Relaxed structures: BaSr3Pd

In BaSr3Pd, every Sr atom was replaced by Ca, Y or La. Each began in the structure of BaSr3Pd, and the atoms and the lattice relaxed within its symmetry.

BaSr3Pd (Pm-3m), relaxed in TPSS (VASP):
{"group": "Pm-3m", "cell": {"a": 6.14}, "sites": [["Ba", "1a", 0, 0, 0], ["Pd", "1b", 0.5, 0.5, 0.5], ["Sr", "3c", 0, 0.5, 0.5]]}

BaSr3Pd (Pm-3m), relaxed in mBEEF (VASP):
{"group": "Pm-3m", "cell": {"a": 6.21}, "sites": [["Ba", "1a", 0, 0, 0], ["Pd", "1b", 0.5, 0.5, 0.5], ["Sr", "3c", 0, 0.5, 0.5]]}

BaSr3Pd (Pm-3m), relaxed in AM05 (SIESTA):
{"group": "Pm-3m", "cell": {"a": 5.944}, "sites": [["Ba", "1a", 0, 0, 0], ["Pd", "1b", 0.5, 0.5, 0.5], ["Sr", "3c", 0, 0.5, 0.5]]}

BaCa3Pd (Pm-3m), relaxed in TPSS (VASP):
{"group": "Pm-3m", "cell": {"a": 5.792}, "sites": [["Ba", "1a", 0, 0, 0], ["Ca", "3c", 0, 0.5, 0.5], ["Pd", "1b", 0.5, 0.5, 0.5]]}

BaCa3Pd (Pm-3m), relaxed in mBEEF (VASP):
{"group": "Pm-3m", "cell": {"a": 5.865}, "sites": [["Ba", "1a", 0, 0, 0], ["Ca", "3c", 0, 0.5, 0.5], ["Pd", "1b", 0.5, 0.5, 0.5]]}

BaCa3Pd (Pm-3m), relaxed in AM05 (SIESTA):
{"group": "Pm-3m", "cell": {"a": 5.671}, "sites": [["Ba", "1a", 0, 0, 0], ["Ca", "3c", 0, 0.5, 0.5], ["Pd", "1b", 0.5, 0.5, 0.5]]}

BaY3Pd (Pm-3m), relaxed in TPSS (VASP):
{"group": "Pm-3m", "cell": {"a": 5.591}, "sites": [["Ba", "1a", 0, 0, 0], ["Pd", "1b", 0.5, 0.5, 0.5], ["Y", "3c", 0, 0.5, 0.5]]}

BaY3Pd (Pm-3m), relaxed in mBEEF (VASP):
{"group": "Pm-3m", "cell": {"a": 5.631}, "sites": [["Ba", "1a", 0, 0, 0], ["Pd", "1b", 0.5, 0.5, 0.5], ["Y", "3c", 0, 0.5, 0.5]]}

BaY3Pd (Pm-3m), relaxed in AM05 (SIESTA):
{"group": "Pm-3m", "cell": {"a": 5.538}, "sites": [["Ba", "1a", 0, 0, 0], ["Pd", "1b", 0.5, 0.5, 0.5], ["Y", "3c", 0, 0.5, 0.5]]}

BaLa3Pd (Pm-3m), relaxed in TPSS (VASP):
{"group": "Pm-3m", "cell": {"a": 5.866}, "sites": [["Ba", "1a", 0, 0, 0], ["La", "3c", 0, 0.5, 0.5], ["Pd", "1b", 0.5, 0.5, 0.5]]}

BaLa3Pd (Pm-3m), relaxed in mBEEF (VASP):
{"group": "Pm-3m", "cell": {"a": 5.891}, "sites": [["Ba", "1a", 0, 0, 0], ["La", "3c", 0, 0.5, 0.5], ["Pd", "1b", 0.5, 0.5, 0.5]]}

BaLa3Pd (Pm-3m), relaxed in AM05 (SIESTA):
{"group": "Pm-3m", "cell": {"a": 5.803}, "sites": [["Ba", "1a", 0, 0, 0], ["La", "3c", 0, 0.5, 0.5], ["Pd", "1b", 0.5, 0.5, 0.5]]}

BaLa3Pd (Pm-3m), held on the lattice of BaSr3Pd, relaxed in TPSS (VASP):
{"group": "Pm-3m", "cell": {"a": 6.14}, "sites": [["Ba", "1a", 0, 0, 0], ["La", "3c", 0, 0.5, 0.5], ["Pd", "1b", 0.5, 0.5, 0.5]]}

BaLa3Pd (Pm-3m), held on the lattice of BaSr3Pd, relaxed in mBEEF (VASP):
{"group": "Pm-3m", "cell": {"a": 6.21}, "sites": [["Ba", "1a", 0, 0, 0], ["La", "3c", 0, 0.5, 0.5], ["Pd", "1b", 0.5, 0.5, 0.5]]}

BaLa3Pd (Pm-3m), held on the lattice of BaSr3Pd, relaxed in AM05 (SIESTA):
{"group": "Pm-3m", "cell": {"a": 5.944}, "sites": [["Ba", "1a", 0, 0, 0], ["La", "3c", 0, 0.5, 0.5], ["Pd", "1b", 0.5, 0.5, 0.5]]}
